Computed properties of ZrInAl2 (P4/mmm)

The starting structure is a calculated one from the Alexandria database (agm004010885).

How was it computed?
The geometry is from r2SCAN (our DFT code, 500 eV cutoff) under symmetry constraints. Values from the hybrid HSE06 (our DFT code) follow a separate relaxation.

Computing times, on virtual CPUs of a shared AMD EPYC server
Method | k-points | One run
r2SCAN (our DFT code) | 9×9×9 | 16 s on 1 CPU
r2SCAN-L (VASP) | 9×9×9 | not given
LAK (VASP) | 9×9×9 | not given
HSE06 (our DFT code) | 7×7×7 | 20 s on 2 CPUs
One run is the wall time to compute the 4-atom cell from scratch, at fixed geometry with those k-points, plus any analysis of its bands, orbitals and charges, which differs between methods.

The plasma energy is the unscreened one, from the bands' slopes on the Fermi surface, which was sampled on a fine grid of its own, and not on the k-mesh. It is not the plasmon's energy, which is shifted by transitions between bands. Among metals that have been measured, Drude fits to optical data mostly come within 10% of such values for simple and noble metals. They are up to about 40% lower for transition metals and their compounds, and lower still for strongly correlated ones. The mean over directions is a root mean square. The resistivity is only the part that phonons cause in a perfect, ordered crystal, by the Boltzmann equation with harmonic phonons and no thermal expansion. In tests, half of 74 compounds measured 1.1 to 2 times r2SCAN's value, or 1.2 to 2.1 times PBEsol's, in part from their defects. A quarter measured more, carbides often several times as much, and a few about a third less than was computed. The mean over directions is the inverse of the mean conductivity, and is near a polycrystal's value. HSE06 tends to make a metal's bands too wide and its moments too large, so a GGA is often nearer to measurement.

Where are the atoms?
Tetragonal, P4/mmm (No. 123), with a = 4.261 Å, c = 4.130 Å
Al 2e (0, 1/2, 1/2)
Zr 1a (0, 0, 0)
In 1c (1/2, 1/2, 0)

What is known of its stability?
At 0 K, r2SCAN finds no imaginary vibration in a supercell of 108 atoms.

What does the calculation predict?
Property | r2SCAN | HSE06
Formation energy (eV/atom) | −0.370 | −0.376
Volume per atom (Å³) | 18.74 | 18.77
Resistivity from phonons at 300 K (mean over directions), in μΩ cm | 15.6 | n/a
Drude plasma energy (mean over directions), in eV | 6.49 | n/a

It has no band gap in r2SCAN. It has none in HSE06 either.